BaIn2 (Fd-3m)

The starting structure is a calculated one from the Alexandria database (agm002154710).

r2SCAN: meta-GGA DFT (our DFT code), gave the structure
PBEsol: plane-wave DFT (our DFT code), relaxed for itself

Computing times, on virtual CPUs of a shared AMD EPYC server
Method | k-points | One run
r2SCAN (our DFT code) | 8×8×8 | 37 s on 1 CPU
PBEsol (our DFT code) | 8×8×8 | 22 s on 1 CPU
MS-PBEl (VASP) | 8×8×8 | not given
LAK (VASP) | 8×8×8 | not given
HSE06 (our DFT code) | 7×7×7 | 36 s on 8 CPUs
HISS (our DFT code) | 7×7×7 | 37 s on 8 CPUs
One run is the wall time to compute the 6-atom cell from scratch, at fixed geometry with those k-points, plus any analysis of its bands, orbitals and charges, which differs between methods.

The plasma energy is the unscreened one, from the bands' slopes on the Fermi surface, which was sampled on a fine grid of its own, and not on the k-mesh. It is not the plasmon's energy, which is shifted by transitions between bands. Among metals that have been measured, Drude fits to optical data mostly come within 10% of such values for simple and noble metals. They are up to about 40% lower for transition metals and their compounds, and lower still for strongly correlated ones. The resistivity is only the part that phonons cause in a perfect, ordered crystal, by the Boltzmann equation with harmonic phonons and no thermal expansion. In tests, half of 74 compounds measured 1.1 to 2 times r2SCAN's value, or 1.2 to 2.1 times PBEsol's, in part from their defects. A quarter measured more, carbides often several times as much, and a few about a third less than was computed.

The crystal is cubic (Fd-3m). Its primitive cell in POSCAR format:
BaIn2
1.0
0 4.5392 4.5392
4.5392 0 4.5392
4.5392 4.5392 0
In Ba
4 2
Direct
0.125 0.125 0.125
0.625 0.125 0.125
0.125 0.125 0.625
0.125 0.625 0.125
0.75 0.75 0.75
0.5 0.5 0.5

Method | Formation energy (eV/atom) | Volume per atom (Å³) | Resistivity from phonons at 300 K (mean over directions), in μΩ cm | Drude plasma energy (mean over directions), in eV
r2SCAN | −0.574 | 31.18 | 30 | 5.10
PBEsol | −0.502 | 29.75 | 30 | 4.98

It has no band gap in r2SCAN, and the states at the Fermi level are mainly In p. It has none in HSE06 or HISS either. LAK in the program VASP disagrees on the volume per atom, giving 33.37 Å³.

At 0 K, r2SCAN finds no imaginary vibration in a supercell of 48 atoms.